Relaxed structures: Hf3Ti3Ge2Si

One point defect at a time was put into Hf3Ti3Ge2Si: Ti vacancy; Ge-on-Ti antisite; Hf-on-Ti antisite. The perfect cell has 27 atoms. Its lattice was held, and the atoms relaxed.

Hf3Ti3Ge2Si (P31m), relaxed in r2SCAN:
{"group": "P31m", "cell": {"a": 6.999, "c": 3.709}, "sites": [["Ge", "2b", "1/3", "2/3", 0.5002], ["Hf", "3c", 0, 0.5972, 0.0001], ["Si", "1a", 0, 0, 0.9998], ["Ti", "3c", 0, 0.244, 0.4998]]}

Hf3Ti3Ge2Si (P31m), relaxed in PBEsol:
{"group": "P31m", "cell": {"a": 6.964, "c": 3.667}, "sites": [["Ge", "2b", "1/3", "2/3", 0.4998], ["Hf", "3c", 0, 0.4027, 0.9999], ["Si", "1a", 0, 0, 0.0002], ["Ti", "3c", 0, 0.7543, 0.5002]]}

A neutral Ti vacancy in Hf3Ti3Ge2Si (P31m), 27-atom cell, relaxed in r2SCAN:
26
Lattice="-3.4995 -6.0614 3.7089 6.9991 0 3.7089 -3.4995 6.0614 3.7089" pbc="T T T"
Ti -1.684 0 1.92
Hf -1.378 -2.443 3.695
Si 0.093 0 3.709
Hf 2.881 0 3.672
Hf -1.378 2.443 3.695
Ti -2.634 -4.608 5.49
Ti -1.692 0 5.486
Ti -2.634 4.608 5.49
Ge 0.015 -4.028 5.562
Ge -3.474 -2.024 5.557
Ge 3.488 -2.022 5.568
Ti 0.845 -1.446 5.64
Ti 0.845 1.446 5.64
Ge -3.474 2.024 5.557
Ge 3.488 2.022 5.568
Ge 0.015 4.028 5.562
Hf 2.063 -3.622 7.442
Hf -1.431 -2.467 7.405
Hf -4.134 0 7.437
Hf 2.799 0 7.441
Hf -1.431 2.467 7.405
Hf 2.063 3.622 7.442
Si -0.196 0 7.529
Ti 0.902 -1.51 9.271
Ti 0.902 1.51 9.271
Si -0.138 0 11.028

A neutral Ti vacancy in Hf3Ti3Ge2Si (P31m), 27-atom cell, relaxed in PBEsol:
26
Lattice="-3.4818 -6.0307 3.6667 6.9636 0 3.6667 -3.4818 6.0307 3.6667" pbc="T T T"
Ti -1.683 0 1.897
Hf 2.868 0 3.63
Hf -1.37 -2.43 3.653
Si 0.095 0 3.669
Hf -1.37 2.43 3.653
Ti -2.616 -4.582 5.42
Ti -1.692 0 5.427
Ti -2.616 4.582 5.42
Ge 0.016 -4.012 5.495
Ge -3.455 -2.017 5.495
Ge 3.471 -2.006 5.505
Ge -3.455 2.017 5.495
Ge 3.471 2.006 5.505
Ge 0.016 4.012 5.495
Ti 0.841 -1.446 5.588
Ti 0.841 1.446 5.588
Hf -1.421 -2.465 7.323
Hf -4.114 0 7.346
Hf -1.421 2.465 7.323
Hf 2.053 -3.601 7.352
Hf 2.786 0 7.359
Hf 2.053 3.601 7.352
Si -0.215 0 7.466
Ti 0.906 -1.518 9.164
Ti 0.906 1.518 9.164
Si -0.147 0 10.884

A neutral Ge-on-Ti antisite in Hf3Ti3Ge2Si (P31m), 27-atom cell, relaxed in r2SCAN:
27
Lattice="-3.4995 -6.0614 3.7089 6.9991 0 3.7089 -3.4995 6.0614 3.7089" pbc="T T T"
Ti 0.853 -1.488 1.86
Ti -1.709 0 1.869
Ti 0.853 1.488 1.86
Hf -1.418 -2.437 3.69
Si 0.017 0 3.717
Hf 2.843 0 3.694
Hf -1.418 2.437 3.69
Ti -1.725 0 5.534
Ge -0.102 -3.957 5.585
Ge -3.509 -2.02 5.555
Ge 3.491 -2.031 5.552
Ti 0.859 -1.495 5.561
Ti 0.859 1.495 5.561
Ge -3.509 2.02 5.555
Ge 3.491 2.031 5.552
Ge -0.102 3.957 5.585
Hf 2.079 -3.649 7.406
Si -6.914 0 7.449
Hf -4.143 0 7.445
Si 0.063 0 7.374
Hf 2.835 0 7.412
Hf 2.079 3.649 7.406
Hf -1.445 -2.404 7.452
Hf -1.445 2.404 7.452
Ti 0.86 -1.47 9.264
Ge -1.604 0 9.28
Ti 0.86 1.47 9.264

A neutral Ge-on-Ti antisite in Hf3Ti3Ge2Si (P31m), 27-atom cell, relaxed in PBEsol:
27
Lattice="-3.4818 -6.0307 3.6667 6.9636 0 3.6667 -3.4818 6.0307 3.6667" pbc="T T T"
Ti 0.855 -1.49 1.841
Ti -1.71 0 1.845
Ti 0.855 1.49 1.841
Hf -1.411 -2.426 3.65
Si 0.015 0 3.679
Hf 2.826 0 3.654
Hf -1.411 2.426 3.65
Ge -0.096 -3.945 5.519
Ge -3.493 -2.011 5.492
Ge 3.475 -2.02 5.49
Ti 0.86 -1.502 5.498
Ti -1.728 0 5.479
Ti 0.86 1.502 5.498
Ge -3.493 2.011 5.492
Ge 3.475 2.02 5.49
Ge -0.096 3.945 5.519
Hf 2.071 -3.626 7.323
Si 0.066 0 7.288
Hf 2.823 0 7.327
Hf 2.071 3.626 7.323
Hf -1.434 -2.398 7.363
Si -6.878 0 7.364
Hf -4.124 0 7.358
Hf -1.434 2.398 7.363
Ti 0.858 -1.474 9.157
Ge -1.626 0 9.171
Ti 0.858 1.474 9.157

A neutral Hf-on-Ti antisite in Hf3Ti3Ge2Si (P31m), 27-atom cell, relaxed in r2SCAN:
27
Lattice="-3.4995 -6.0614 3.7089 6.9991 0 3.7089 -3.4995 6.0614 3.7089" pbc="T T T"
Si 0.043 0 0.027
Ti -1.711 0 1.84
Ti 0.85 -1.486 1.872
Ti 0.85 1.486 1.872
Hf -1.419 -2.434 3.706
Si -0.019 0 3.709
Hf 2.797 0 3.723
Hf -1.419 2.434 3.706
Ti 0.861 -1.482 5.546
Ti 0.861 1.482 5.546
Ge -0.035 -4.006 5.561
Ge -3.497 -2.017 5.565
Ge 3.502 -2.021 5.561
Ti -1.706 0 5.58
Ge -3.497 2.017 5.565
Ge 3.502 2.021 5.561
Ge -0.035 4.006 5.561
Hf 2.097 -3.602 7.426
Hf -1.409 -2.45 7.411
Hf -4.19 0 7.407
Si 0.054 0 7.394
Hf 2.836 0 7.413
Hf -1.409 2.45 7.411
Hf 2.097 3.602 7.426
Ti 0.866 -1.483 9.274
Hf -1.734 0 9.273
Ti 0.866 1.483 9.274

A neutral Hf-on-Ti antisite in Hf3Ti3Ge2Si (P31m), 27-atom cell, relaxed in PBEsol:
27
Lattice="-3.4818 -6.0307 3.6667 6.9636 0 3.6667 -3.4818 6.0307 3.6667" pbc="T T T"
Si 0.044 0 0.03
Ti -1.714 0 1.821
Ti 0.851 -1.49 1.852
Ti 0.851 1.49 1.852
Hf -1.412 -2.422 3.663
Si -0.018 0 3.667
Hf 2.782 0 3.68
Hf -1.412 2.422 3.663
Ge -0.036 -3.984 5.498
Ge -3.479 -2.006 5.502
Ge 3.484 -2.01 5.496
Ti 0.862 -1.485 5.481
Ti -1.708 0 5.515
Ti 0.862 1.485 5.481
Ge -3.479 2.006 5.502
Ge 3.484 2.01 5.496
Ge -0.036 3.984 5.498
Hf 2.086 -3.584 7.341
Hf -1.404 -2.436 7.328
Hf -4.17 0 7.324
Si 0.056 0 7.307
Hf 2.822 0 7.328
Hf -1.404 2.436 7.328
Hf 2.086 3.584 7.341
Ti 0.866 -1.484 9.169
Hf -1.732 0 9.167
Ti 0.866 1.484 9.169
